Relaxed structures: Pt2ZnGa2

In Pt2ZnGa2, every Zn atom was replaced by Cu, Ag or Cd. Each began in the structure of Pt2ZnGa2, and the atoms and the lattice relaxed within its symmetry.

Pt2ZnGa2 (P-3m1), relaxed in WC (SIESTA):
{"group": "P-3m1", "cell": {"a": 4.241, "c": 5.197}, "sites": [["Ga", "2d", "1/3", "2/3", 0.6496], ["Pt", "2d", "1/3", "2/3", 0.1671], ["Zn", "1a", 0, 0, 0]]}

Pt2CuGa2 (P-3m1), relaxed in PBEsol (our DFT code):
{"group": "P-3m1", "cell": {"a": 4.177, "c": 5.167}, "sites": [["Cu", "1a", 0, 0, 0], ["Ga", "2d", "1/3", "2/3", 0.6584], ["Pt", "2d", "1/3", "2/3", 0.1751]]}

Pt2CuGa2 (P-3m1), relaxed in rev-vdW-DF2 (VASP):
{"group": "P-3m1", "cell": {"a": 4.211, "c": 5.225}, "sites": [["Cu", "1a", 0, 0, 0], ["Ga", "2d", "1/3", "2/3", 0.6607], ["Pt", "2d", "1/3", "2/3", 0.1797]]}

Pt2CuGa2 (P-3m1), relaxed in HSE06 (our DFT code):
{"group": "P-3m1", "cell": {"a": 4.202, "c": 5.204}, "sites": [["Cu", "1a", 0, 0, 0], ["Ga", "2d", "1/3", "2/3", 0.6581], ["Pt", "2d", "1/3", "2/3", 0.1767]]}

Pt2CuGa2 (P-3m1), relaxed in HISS (our DFT code):
{"group": "P-3m1", "cell": {"a": 4.191, "c": 5.177}, "sites": [["Cu", "1a", 0, 0, 0], ["Ga", "2d", "1/3", "2/3", 0.6578], ["Pt", "2d", "1/3", "2/3", 0.1764]]}

Pt2AgGa2 (P-3m1), relaxed in PBEsol (our DFT code):
{"group": "P-3m1", "cell": {"a": 4.348, "c": 5.158}, "sites": [["Ag", "1a", 0, 0, 0], ["Ga", "2d", "1/3", "2/3", 0.6782], ["Pt", "2d", "1/3", "2/3", 0.1983]]}

Pt2AgGa2 (P-3m1), relaxed in rev-vdW-DF2 (VASP):
{"group": "P-3m1", "cell": {"a": 4.372, "c": 5.238}, "sites": [["Ag", "1a", 0, 0, 0], ["Ga", "2d", "1/3", "2/3", 0.6798], ["Pt", "2d", "1/3", "2/3", 0.2035]]}

Pt2AgGa2 (P-3m1), relaxed in TM (VASP):
{"group": "P-3m1", "cell": {"a": 4.365, "c": 5.129}, "sites": [["Ag", "1a", 0, 0, 0], ["Ga", "2d", "1/3", "2/3", 0.677], ["Pt", "2d", "1/3", "2/3", 0.1944]]}

Pt2AgGa2 (P-3m1), relaxed in HSE06 (our DFT code):
{"group": "P-3m1", "cell": {"a": 4.393, "c": 5.153}, "sites": [["Ag", "1a", 0, 0, 0], ["Ga", "2d", "1/3", "2/3", 0.6796], ["Pt", "2d", "1/3", "2/3", 0.1983]]}

Pt2AgGa2 (P-3m1), relaxed in HISS (our DFT code):
{"group": "P-3m1", "cell": {"a": 4.391, "c": 5.112}, "sites": [["Ag", "1a", 0, 0, 0], ["Ga", "2d", "1/3", "2/3", 0.6807], ["Pt", "2d", "1/3", "2/3", 0.1977]]}

Pt2CdGa2 (P-3m1), relaxed in PBEsol (our DFT code):
{"group": "P-3m1", "cell": {"a": 4.41, "c": 5.16}, "sites": [["Cd", "1a", 0, 0, 0], ["Ga", "2d", "1/3", "2/3", 0.6626], ["Pt", "2d", "1/3", "2/3", 0.1849]]}

Pt2CdGa2 (P-3m1), relaxed in rev-vdW-DF2 (VASP):
{"group": "P-3m1", "cell": {"a": 4.441, "c": 5.243}, "sites": [["Cd", "1a", 0, 0, 0], ["Ga", "2d", "1/3", "2/3", 0.6659], ["Pt", "2d", "1/3", "2/3", 0.1927]]}

Pt2CdGa2 (P-3m1), relaxed in HSE06 (our DFT code):
{"group": "P-3m1", "cell": {"a": 4.449, "c": 5.165}, "sites": [["Cd", "1a", 0, 0, 0], ["Ga", "2d", "1/3", "2/3", 0.6597], ["Pt", "2d", "1/3", "2/3", 0.1812]]}

Pt2CdGa2 (P-3m1), relaxed in HISS (our DFT code):
{"group": "P-3m1", "cell": {"a": 4.437, "c": 5.134}, "sites": [["Cd", "1a", 0, 0, 0], ["Ga", "2d", "1/3", "2/3", 0.6585], ["Pt", "2d", "1/3", "2/3", 0.1793]]}

Pt2CdGa2 (P-3m1), relaxed in WC (SIESTA):
{"group": "P-3m1", "cell": {"a": 4.442, "c": 5.171}, "sites": [["Cd", "1a", 0, 0, 0], ["Ga", "2d", "1/3", "2/3", 0.6619], ["Pt", "2d", "1/3", "2/3", 0.1825]]}

Pt2AgGa2 (P-3m1), held on the lattice of Pt2ZnGa2, relaxed in r2SCAN (our DFT code):
{"group": "P-3m1", "cell": {"a": 4.223, "c": 5.229}, "sites": [["Ag", "1a", 0, 0, 0], ["Ga", "2d", "1/3", "2/3", 0.6705], ["Pt", "2d", "1/3", "2/3", 0.2029]]}

Pt2AgGa2 (P-3m1), held on the lattice of Pt2ZnGa2, relaxed in PBEsol (our DFT code):
{"group": "P-3m1", "cell": {"a": 4.213, "c": 5.202}, "sites": [["Ag", "1a", 0, 0, 0], ["Ga", "2d", "1/3", "2/3", 0.6706], ["Pt", "2d", "1/3", "2/3", 0.1999]]}

Pt2AgGa2 (P-3m1), held on the lattice of Pt2ZnGa2, relaxed in rev-vdW-DF2 (VASP):
{"group": "P-3m1", "cell": {"a": 4.24, "c": 5.277}, "sites": [["Ag", "1a", 0, 0, 0], ["Ga", "2d", "1/3", "2/3", 0.672], ["Pt", "2d", "1/3", "2/3", 0.2045]]}

Pt2AgGa2 (P-3m1), held on the lattice of Pt2ZnGa2, relaxed in TM (VASP):
{"group": "P-3m1", "cell": {"a": 4.209, "c": 5.196}, "sites": [["Ag", "1a", 0, 0, 0], ["Ga", "2d", "1/3", "2/3", 0.6688], ["Pt", "2d", "1/3", "2/3", 0.1968]]}

Pt2AgGa2 (P-3m1), held on the lattice of Pt2ZnGa2, relaxed in HSE06 (our DFT code):
{"group": "P-3m1", "cell": {"a": 4.264, "c": 5.173}, "sites": [["Ag", "1a", 0, 0, 0], ["Ga", "2d", "1/3", "2/3", 0.6716], ["Pt", "2d", "1/3", "2/3", 0.1982]]}

Pt2AgGa2 (P-3m1), held on the lattice of Pt2ZnGa2, relaxed in HISS (our DFT code):
{"group": "P-3m1", "cell": {"a": 4.247, "c": 5.147}, "sites": [["Ag", "1a", 0, 0, 0], ["Ga", "2d", "1/3", "2/3", 0.671], ["Pt", "2d", "1/3", "2/3", 0.1974]]}
